Orthorhombic K4SbP2 from first principles

This crystal was derived from K4As3 (Cmcm; itself made from K4P3 by substitution) by replacing As by Sb, then replacing 66.7% of the Sb by P in an ordered pattern.

How was it computed?
The geometry is from PBE (VASP, 450 eV cutoff) under symmetry constraints. Values from the machine-learned potential PET-MAD-S 1.6 follow a separate relaxation.

Computing times, on virtual CPUs of a shared server
Method | k-points | One run
PBE (VASP) | 7×7×2 | 3.3 min on 6 CPUs
r2SCAN+D3(BJ) (VASP) | 7×7×2 | 20 min on 8 CPUs
PET-MAD-S 1.6 | n/a | under 1 s on 1 CPU
One run is the wall time to compute the 14-atom cell from scratch, at fixed geometry with those k-points, plus any analysis of its bands, orbitals and charges, which differs between methods.

The density of states is a broadened average over interpolated bands, and can be 20% or more from the value at the Fermi level itself. The formation energy's elemental references include orthorhombic P.

Where are the atoms?
The crystal is orthorhombic, Cmcm (No. 63), with a = 5.083 Å, b = 11.999 Å, c = 15.666 Å. Its sites are K 8f (0, 0.1973, 0.0994), 4c (0, 0.4789, 1/4), 4b (0, 1/2, 0); P 8f (0, 0.1075, 0.6150); Sb 4c (0, 0.2210, 3/4).

What does the calculation predict?
Method | Formation energy (eV/atom) | Volume per atom (Å³) | Bulk modulus (GPa) | Density of states within 0.4 eV of E_F (states/eV per atom)
PBE | −0.359 | 34.13 | n/a | 0.25
PET-MAD-S 1.6 | −0.503 | 32.99 | 20 | n/a

It has no band gap in PBE, and the states at the Fermi level are mainly P p and Sb p.

What is known of its stability?
At 0 K, PET-MAD-S 1.6 finds no imaginary vibration in a supercell of 56 atoms. Its PBE energy of mixing from K4Sb3 and K4P3 in the Cmcm structure is +47 meV/atom.